Relaxed structures: Co3S4

One point defect at a time was put into Co3S4: S vacancy; Co-on-S antisite; O interstitial. The perfect cell has 28 atoms. Its lattice was held, and the atoms relaxed.

Co3S4 (I41/amd), relaxed in PBEsol:
{"group": "I4_1/amd", "origin": 2, "cell": {"a": 6.469, "c": 9.148}, "sites": [["Co", "4b", 0, 0.25, 0.375], ["Co", "8c", 0, 0, 0], ["S", "16h", 0, 0.0134, 0.7573]]}

A neutral S vacancy in Co3S4 (I41/amd), 28-atom cell, spin-polarized, relaxed in PBEsol:
27
Lattice="3.2343 -3.2343 4.5739 3.2343 -3.2343 -4.5739 6.4685 6.4685 0" pbc="T T T"
Co 6.469 0.03 -4.553
S 3.204 -1.712 -3.476
Co 8.073 3.243 -3.415
S 6.429 -1.698 -3.33
S 6.414 1.76 -3.291
Co 3.247 0.012 -2.288
S 4.95 -3.225 -1.207
S 7.955 -3.223 -1.173
S 8.085 -0.038 -1.17
S 7.951 3.206 -1.18
Co 6.57 4.915 -1.17
Co 6.498 -1.534 -1.106
S 1.568 0.012 -1.1
Co 6.605 1.47 -1.119
S 4.917 0.047 -1.036
Co 3.239 -3.239 -0.006
Co 8.063 0.012 0.943
S 6.443 4.937 1.045
S 6.449 -1.485 1.13
Co 1.604 0.006 1.092
S 6.434 1.496 1.082
S 3.199 -1.551 1.215
Co 4.791 -0.006 1.182
S 9.647 1.51 1.219
Co 6.516 3.221 2.244
Co 3.267 -1.657 3.444
S 8.185 3.195 3.509

A neutral Co-on-S antisite in Co3S4 (I41/amd), 28-atom cell, spin-polarized, relaxed in PBEsol:
28
Lattice="3.2343 -3.2343 4.5739 3.2343 -3.2343 -4.5739 6.4685 6.4685 0" pbc="T T T"
Co 6.425 0.015 -4.533
S 3.228 -1.697 -3.482
S 9.693 1.707 -3.498
Co 8.097 3.259 -3.421
S 6.469 1.761 -3.329
Co 3.254 0.014 -2.292
S 4.934 -3.237 -1.203
Co 4.985 3.225 -1.245
S 7.957 3.237 -1.19
Co 6.471 -1.605 -1.137
S 1.562 0.021 -1.09
S 4.943 0.009 -1.066
S 8.033 -0.035 -1.131
S 11.408 -0.007 -1.073
Co 6.521 1.558 -1.123
Co 6.504 4.904 -1.131
Co 9.692 3.229 0.004
S 6.464 -1.512 1.085
Co 1.602 0 1.129
Co 4.819 -0.024 1.15
Co 8.068 0.012 1.065
S 6.449 1.504 1.077
S 3.207 -1.546 1.213
S 3.238 1.508 1.208
S 9.673 1.521 1.236
Co 6.495 3.227 2.263
Co 3.237 -1.635 3.441
S 4.753 -0.007 3.351

A neutral O interstitial in Co3S4 (I41/amd), 28-atom cell, relaxed in PBEsol:
29
Lattice="3.2343 -3.2343 4.5739 3.2343 -3.2343 -4.5739 6.4685 6.4685 0" pbc="T T T"
S 9.7 1.717 -3.498
O 4.975 -0.109 -3.256
Co 9.678 0.04 -2.254
S 4.968 -3.249 -1.252
S 7.995 3.249 -1.21
Co 6.483 -1.621 -1.123
Co 6.428 1.689 -1.098
S 4.993 0.022 -0.973
S 7.963 0.042 -1.043
Co 3.255 -3.249 -0.039
Co 9.574 -3.193 0.106
S 6.44 -5.037 1.011
S 6.442 -1.463 1.066
Co 1.639 -0.031 1.073
Co 11.315 0.016 1.135
S 6.452 1.575 1.117
S 3.251 -1.553 1.169
Co 4.873 -0.011 1.174
Co 8.05 0.033 1.21
S 3.278 1.431 1.236
S 9.693 1.542 1.204
S 9.723 -1.4 1.262
Co 6.592 -3.251 2.175
S 4.737 0.007 3.31
S 4.836 -3.262 3.412
Co 3.288 -1.647 3.389
S 8.098 0.05 3.446
Co 9.701 1.629 3.428
S 8.177 3.25 3.483
